Relaxed structures: TaSi4C5

In TaSi4C5, one Ta atom in 4 was replaced by Ga, Sb or Bi. All runs used one cell of 40 atoms, in which the atoms and the lattice relaxed.

TaSi4C5 (P3m1), relaxed in HSE06:
{"group": "P3m1", "cell": {"a": 3.126, "c": 13.077}, "sites": [["C", "1a", 0, 0, 0.3675], ["C", "1b", "1/3", "2/3", 0.5581], ["C", "1b", "1/3", "2/3", 0.9417], ["C", "1c", "2/3", "1/3", 0.132], ["C", "1c", "2/3", "1/3", 0.75], ["Si", "1b", "1/3", "2/3", 0.4117], ["Si", "1b", "1/3", "2/3", 0.7956], ["Si", "1c", "2/3", "1/3", 0.6038], ["Si", "1c", "2/3", "1/3", 0.987], ["Ta", "1a", 0, 0, 0.2026]]}

TaSi4C5 (P3m1), relaxed in HSE03:
{"group": "P3m1", "cell": {"a": 3.127, "c": 13.085}, "sites": [["C", "1a", 0, 0, 0.6325], ["C", "1b", "1/3", "2/3", 0.0584], ["C", "1b", "1/3", "2/3", 0.4419], ["C", "1c", "2/3", "1/3", 0.25], ["C", "1c", "2/3", "1/3", 0.8681], ["Si", "1b", "1/3", "2/3", 0.2044], ["Si", "1b", "1/3", "2/3", 0.5883], ["Si", "1c", "2/3", "1/3", 0.0129], ["Si", "1c", "2/3", "1/3", 0.3961], ["Ta", "1a", 0, 0, 0.7974]]}

Ga substituting for Ta in TaSi4C5 (P3m1), 1 in 4, relaxed in r2SCAN:
{"group": "P3m1", "cell": {"a": 6.239, "c": 13.066}, "sites": [["C", "1a", 0, 0, 0.3638], ["C", "1b", "1/3", "2/3", 0.1372], ["C", "1b", "1/3", "2/3", 0.7489], ["C", "1c", "2/3", "1/3", 0.5566], ["C", "1c", "2/3", "1/3", 0.9433], ["C", "3d", 0.0018, 0.5009, 0.3663], ["C", "3d", 0.1663, 0.3325, 0.5569], ["C", "3d", 0.1672, 0.3343, 0.9418], ["C", "3d", 0.3268, 0.1634, 0.1314], ["C", "3d", 0.3334, 0.1667, 0.7498], ["Ga", "1a", 0, 0, 0.2064], ["Si", "1b", "1/3", "2/3", 0.6032], ["Si", "1b", "1/3", "2/3", 0.9893], ["Si", "1c", "2/3", "1/3", 0.4085], ["Si", "1c", "2/3", "1/3", 0.797], ["Si", "3d", 0.1668, 0.3336, 0.4116], ["Si", "3d", 0.1669, 0.3337, 0.7961], ["Si", "3d", 0.3309, 0.1654, 0.9885], ["Si", "3d", 0.3344, 0.1672, 0.6038], ["Ta", "3d", 0.5062, 0.0124, 0.2024]]}

Ga substituting for Ta in TaSi4C5 (P3m1), 1 in 4, relaxed in PBEsol:
{"group": "P3m1", "cell": {"a": 6.229, "c": 13.063}, "sites": [["C", "1a", 0, 0, 0.3643], ["C", "1b", "1/3", "2/3", 0.1366], ["C", "1b", "1/3", "2/3", 0.7488], ["C", "1c", "2/3", "1/3", 0.5567], ["C", "1c", "2/3", "1/3", 0.9434], ["C", "3d", 0.0012, 0.5006, 0.3658], ["C", "3d", 0.1663, 0.3326, 0.5569], ["C", "3d", 0.1671, 0.3343, 0.9417], ["C", "3d", 0.3267, 0.1633, 0.1317], ["C", "3d", 0.3335, 0.1667, 0.7498], ["Ga", "1a", 0, 0, 0.2083], ["Si", "1b", "1/3", "2/3", 0.603], ["Si", "1b", "1/3", "2/3", 0.9888], ["Si", "1c", "2/3", "1/3", 0.4091], ["Si", "1c", "2/3", "1/3", 0.7971], ["Si", "3d", 0.1669, 0.3337, 0.7959], ["Si", "3d", 0.1669, 0.3339, 0.4114], ["Si", "3d", 0.3309, 0.1654, 0.9885], ["Si", "3d", 0.3343, 0.1671, 0.6038], ["Ta", "3d", 0.5053, 0.0105, 0.2025]]}

Ga substituting for Ta in TaSi4C5 (P3m1), 1 in 4, relaxed in HSE06:
{"group": "P3m1", "cell": {"a": 6.23, "c": 13.044}, "sites": [["C", "1a", 0, 0, 0.364], ["C", "1b", "1/3", "2/3", 0.1372], ["C", "1b", "1/3", "2/3", 0.749], ["C", "1c", "2/3", "1/3", 0.5568], ["C", "1c", "2/3", "1/3", 0.9431], ["C", "3d", 0.0015, 0.5008, 0.3664], ["C", "3d", 0.1663, 0.3326, 0.5571], ["C", "3d", 0.1672, 0.3344, 0.9417], ["C", "3d", 0.3275, 0.1638, 0.1312], ["C", "3d", 0.3334, 0.1667, 0.7499], ["Ga", "1a", 0, 0, 0.2068], ["Si", "1b", "1/3", "2/3", 0.6033], ["Si", "1b", "1/3", "2/3", 0.9889], ["Si", "1c", "2/3", "1/3", 0.4088], ["Si", "1c", "2/3", "1/3", 0.7969], ["Si", "3d", 0.1668, 0.3336, 0.4118], ["Si", "3d", 0.1669, 0.3337, 0.7959], ["Si", "3d", 0.3309, 0.1654, 0.9881], ["Si", "3d", 0.3345, 0.1672, 0.6039], ["Ta", "3d", 0.5063, 0.0126, 0.2023]]}

Ga substituting for Ta in TaSi4C5 (P3m1), 1 in 4, relaxed in HSE03:
{"group": "P3m1", "cell": {"a": 6.233, "c": 13.052}, "sites": [["C", "1a", 0, 0, 0.3642], ["C", "1b", "1/3", "2/3", 0.1371], ["C", "1b", "1/3", "2/3", 0.749], ["C", "1c", "2/3", "1/3", 0.5569], ["C", "1c", "2/3", "1/3", 0.9431], ["C", "3d", 0.0015, 0.5007, 0.3664], ["C", "3d", 0.1663, 0.3326, 0.5572], ["C", "3d", 0.1672, 0.3344, 0.9417], ["C", "3d", 0.3276, 0.1638, 0.1312], ["C", "3d", 0.3334, 0.1667, 0.7499], ["Ga", "1a", 0, 0, 0.2069], ["Si", "1b", "1/3", "2/3", 0.6033], ["Si", "1b", "1/3", "2/3", 0.9888], ["Si", "1c", "2/3", "1/3", 0.4089], ["Si", "1c", "2/3", "1/3", 0.7969], ["Si", "3d", 0.1668, 0.3337, 0.4118], ["Si", "3d", 0.1669, 0.3337, 0.7959], ["Si", "3d", 0.3309, 0.1655, 0.9881], ["Si", "3d", 0.3344, 0.1672, 0.6039], ["Ta", "3d", 0.5061, 0.0123, 0.2023]]}

Sb substituting for Ta in TaSi4C5 (P3m1), 1 in 4, relaxed in r2SCAN:
{"group": "P3m1", "cell": {"a": 6.257, "c": 13.179}, "sites": [["C", "1a", 0, 0, 0.3734], ["C", "1b", "1/3", "2/3", 0.1328], ["C", "1b", "1/3", "2/3", 0.7492], ["C", "1c", "2/3", "1/3", 0.5581], ["C", "1c", "2/3", "1/3", 0.9409], ["C", "3d", 0.0005, 0.5003, 0.3687], ["C", "3d", 0.1664, 0.3327, 0.5585], ["C", "3d", 0.167, 0.334, 0.9402], ["C", "3d", 0.3333, 0.1666, 0.7496], ["C", "3d", 0.3411, 0.1706, 0.1271], ["Sb", "1a", 0, 0, 0.2075], ["Si", "1b", "1/3", "2/3", 0.6047], ["Si", "1b", "1/3", "2/3", 0.9879], ["Si", "1c", "2/3", "1/3", 0.4112], ["Si", "1c", "2/3", "1/3", 0.7957], ["Si", "3d", 0.1668, 0.3336, 0.7955], ["Si", "3d", 0.1707, 0.3414, 0.4142], ["Si", "3d", 0.3318, 0.1659, 0.9853], ["Si", "3d", 0.3345, 0.1673, 0.6046], ["Ta", "3d", 0.5024, 0.0049, 0.2027]]}

Sb substituting for Ta in TaSi4C5 (P3m1), 1 in 4, relaxed in PBEsol:
{"group": "P3m1", "cell": {"a": 6.249, "c": 13.168}, "sites": [["C", "1a", 0, 0, 0.3741], ["C", "1b", "1/3", "2/3", 0.1321], ["C", "1b", "1/3", "2/3", 0.7492], ["C", "1c", "2/3", "1/3", 0.5582], ["C", "1c", "2/3", "1/3", 0.941], ["C", "3d", 0.1664, 0.3329, 0.5585], ["C", "3d", 0.1669, 0.3339, 0.9402], ["C", "3d", 0.3333, 0.1666, 0.7495], ["C", "3d", 0.3427, 0.1713, 0.1276], ["C", "3d", 0.5001, 0.0002, 0.368], ["Sb", "1a", 0, 0, 0.2091], ["Si", "1b", "1/3", "2/3", 0.6045], ["Si", "1b", "1/3", "2/3", 0.9873], ["Si", "1c", "2/3", "1/3", 0.4115], ["Si", "1c", "2/3", "1/3", 0.7957], ["Si", "3d", 0.1667, 0.3335, 0.7954], ["Si", "3d", 0.1708, 0.3416, 0.414], ["Si", "3d", 0.332, 0.166, 0.9853], ["Si", "3d", 0.3344, 0.1672, 0.6045], ["Ta", "3d", 0.5016, 0.0031, 0.2027]]}

Sb substituting for Ta in TaSi4C5 (P3m1), 1 in 4, relaxed in HSE06:
{"group": "P3m1", "cell": {"a": 6.249, "c": 13.137}, "sites": [["C", "1a", 0, 0, 0.3718], ["C", "1b", "1/3", "2/3", 0.1334], ["C", "1b", "1/3", "2/3", 0.7491], ["C", "1c", "2/3", "1/3", 0.5583], ["C", "1c", "2/3", "1/3", 0.9412], ["C", "3d", 0.0004, 0.5002, 0.3688], ["C", "3d", 0.1662, 0.3324, 0.5585], ["C", "3d", 0.1671, 0.3341, 0.9403], ["C", "3d", 0.3333, 0.1666, 0.7497], ["C", "3d", 0.3396, 0.1698, 0.1275], ["Sb", "1a", 0, 0, 0.2067], ["Si", "1b", "1/3", "2/3", 0.6044], ["Si", "1b", "1/3", "2/3", 0.988], ["Si", "1c", "2/3", "1/3", 0.4114], ["Si", "1c", "2/3", "1/3", 0.7957], ["Si", "3d", 0.1668, 0.3336, 0.7954], ["Si", "3d", 0.1706, 0.3413, 0.414], ["Si", "3d", 0.3317, 0.1658, 0.9852], ["Si", "3d", 0.3345, 0.1673, 0.6046], ["Ta", "3d", 0.5027, 0.0054, 0.2028]]}

Sb substituting for Ta in TaSi4C5 (P3m1), 1 in 4, relaxed in HSE03:
{"group": "P3m1", "cell": {"a": 6.252, "c": 13.145}, "sites": [["C", "1a", 0, 0, 0.3721], ["C", "1b", "1/3", "2/3", 0.1333], ["C", "1b", "1/3", "2/3", 0.7491], ["C", "1c", "2/3", "1/3", 0.5583], ["C", "1c", "2/3", "1/3", 0.9412], ["C", "3d", 0.0004, 0.5002, 0.3687], ["C", "3d", 0.1662, 0.3325, 0.5585], ["C", "3d", 0.167, 0.3341, 0.9403], ["C", "3d", 0.3333, 0.1666, 0.7497], ["C", "3d", 0.3398, 0.1699, 0.1275], ["Sb", "1a", 0, 0, 0.207], ["Si", "1b", "1/3", "2/3", 0.6045], ["Si", "1b", "1/3", "2/3", 0.9879], ["Si", "1c", "2/3", "1/3", 0.4114], ["Si", "1c", "2/3", "1/3", 0.7957], ["Si", "3d", 0.1668, 0.3336, 0.7954], ["Si", "3d", 0.1707, 0.3413, 0.414], ["Si", "3d", 0.3317, 0.1658, 0.9852], ["Si", "3d", 0.3345, 0.1673, 0.6046], ["Ta", "3d", 0.5027, 0.0053, 0.2027]]}

Bi substituting for Ta in TaSi4C5 (P3m1), 1 in 4, relaxed in r2SCAN:
{"group": "P3m1", "cell": {"a": 6.255, "c": 13.351}, "sites": [["Bi", "1a", 0, 0, 0.2196], ["C", "1a", 0, 0, 0.3902], ["C", "1b", "1/3", "2/3", 0.1261], ["C", "1b", "1/3", "2/3", 0.7506], ["C", "1c", "2/3", "1/3", 0.5591], ["C", "1c", "2/3", "1/3", 0.9351], ["C", "3d", 0.1664, 0.3327, 0.9386], ["C", "3d", 0.168, 0.336, 0.5612], ["C", "3d", 0.3328, 0.1664, 0.7487], ["C", "3d", 0.3788, 0.1894, 0.1213], ["C", "3d", 0.5005, 0.0009, 0.3688], ["Si", "1b", "1/3", "2/3", 0.608], ["Si", "1b", "1/3", "2/3", 0.9833], ["Si", "1c", "2/3", "1/3", 0.4137], ["Si", "1c", "2/3", "1/3", 0.7932], ["Si", "3d", 0.1664, 0.3328, 0.795], ["Si", "3d", 0.1711, 0.3422, 0.4182], ["Si", "3d", 0.334, 0.167, 0.6054], ["Si", "3d", 0.3355, 0.1678, 0.9823], ["Ta", "3d", 0.0061, 0.503, 0.201]]}

Bi substituting for Ta in TaSi4C5 (P3m1), 1 in 4, relaxed in PBEsol:
{"group": "P3m1", "cell": {"a": 6.248, "c": 13.326}, "sites": [["Bi", "1a", 0, 0, 0.2192], ["C", "1a", 0, 0, 0.3899], ["C", "1b", "1/3", "2/3", 0.1247], ["C", "1b", "1/3", "2/3", 0.7508], ["C", "1c", "2/3", "1/3", 0.559], ["C", "1c", "2/3", "1/3", 0.9354], ["C", "3d", 0.1661, 0.3323, 0.9387], ["C", "3d", 0.168, 0.3361, 0.5609], ["C", "3d", 0.3328, 0.1664, 0.7486], ["C", "3d", 0.3808, 0.1904, 0.1224], ["C", "3d", 0.5007, 0.0013, 0.3681], ["Si", "1b", "1/3", "2/3", 0.6079], ["Si", "1b", "1/3", "2/3", 0.9827], ["Si", "1c", "2/3", "1/3", 0.4137], ["Si", "1c", "2/3", "1/3", 0.7931], ["Si", "3d", 0.1663, 0.3325, 0.795], ["Si", "3d", 0.1713, 0.3426, 0.4177], ["Si", "3d", 0.3338, 0.1669, 0.6051], ["Si", "3d", 0.3357, 0.1678, 0.9827], ["Ta", "3d", 0.0088, 0.5044, 0.2018]]}

Bi substituting for Ta in TaSi4C5 (P3m1), 1 in 4, relaxed in HSE06:
{"group": "P3m1", "cell": {"a": 6.245, "c": 13.313}, "sites": [["Bi", "1a", 0, 0, 0.2193], ["C", "1a", 0, 0, 0.3888], ["C", "1b", "1/3", "2/3", 0.1251], ["C", "1b", "1/3", "2/3", 0.7508], ["C", "1c", "2/3", "1/3", 0.5595], ["C", "1c", "2/3", "1/3", 0.9352], ["C", "3d", 0.1662, 0.3324, 0.9387], ["C", "3d", 0.1679, 0.3358, 0.5611], ["C", "3d", 0.3328, 0.1664, 0.7488], ["C", "3d", 0.3835, 0.1917, 0.1218], ["C", "3d", 0.5007, 0.0015, 0.3689], ["Si", "1b", "1/3", "2/3", 0.6079], ["Si", "1b", "1/3", "2/3", 0.9826], ["Si", "1c", "2/3", "1/3", 0.4144], ["Si", "1c", "2/3", "1/3", 0.793], ["Si", "3d", 0.1663, 0.3326, 0.7949], ["Si", "3d", 0.1712, 0.3424, 0.4179], ["Si", "3d", 0.3338, 0.1669, 0.6053], ["Si", "3d", 0.3358, 0.1679, 0.9822], ["Ta", "3d", 0.0086, 0.5043, 0.2015]]}

Bi substituting for Ta in TaSi4C5 (P3m1), 1 in 4, relaxed in HSE03:
{"group": "P3m1", "cell": {"a": 6.248, "c": 13.32}, "sites": [["Bi", "1a", 0, 0, 0.2192], ["C", "1a", 0, 0, 0.389], ["C", "1b", "1/3", "2/3", 0.1253], ["C", "1b", "1/3", "2/3", 0.7507], ["C", "1c", "2/3", "1/3", 0.5594], ["C", "1c", "2/3", "1/3", 0.9352], ["C", "3d", 0.1662, 0.3325, 0.9386], ["C", "3d", 0.1679, 0.3358, 0.5611], ["C", "3d", 0.3328, 0.1664, 0.7488], ["C", "3d", 0.3827, 0.1913, 0.1217], ["C", "3d", 0.5007, 0.0014, 0.3689], ["Si", "1b", "1/3", "2/3", 0.6079], ["Si", "1b", "1/3", "2/3", 0.9828], ["Si", "1c", "2/3", "1/3", 0.4143], ["Si", "1c", "2/3", "1/3", 0.793], ["Si", "3d", 0.1663, 0.3327, 0.7949], ["Si", "3d", 0.1712, 0.3425, 0.418], ["Si", "3d", 0.3339, 0.1669, 0.6053], ["Si", "3d", 0.3357, 0.1678, 0.9822], ["Ta", "3d", 0.0081, 0.5041, 0.2015]]}
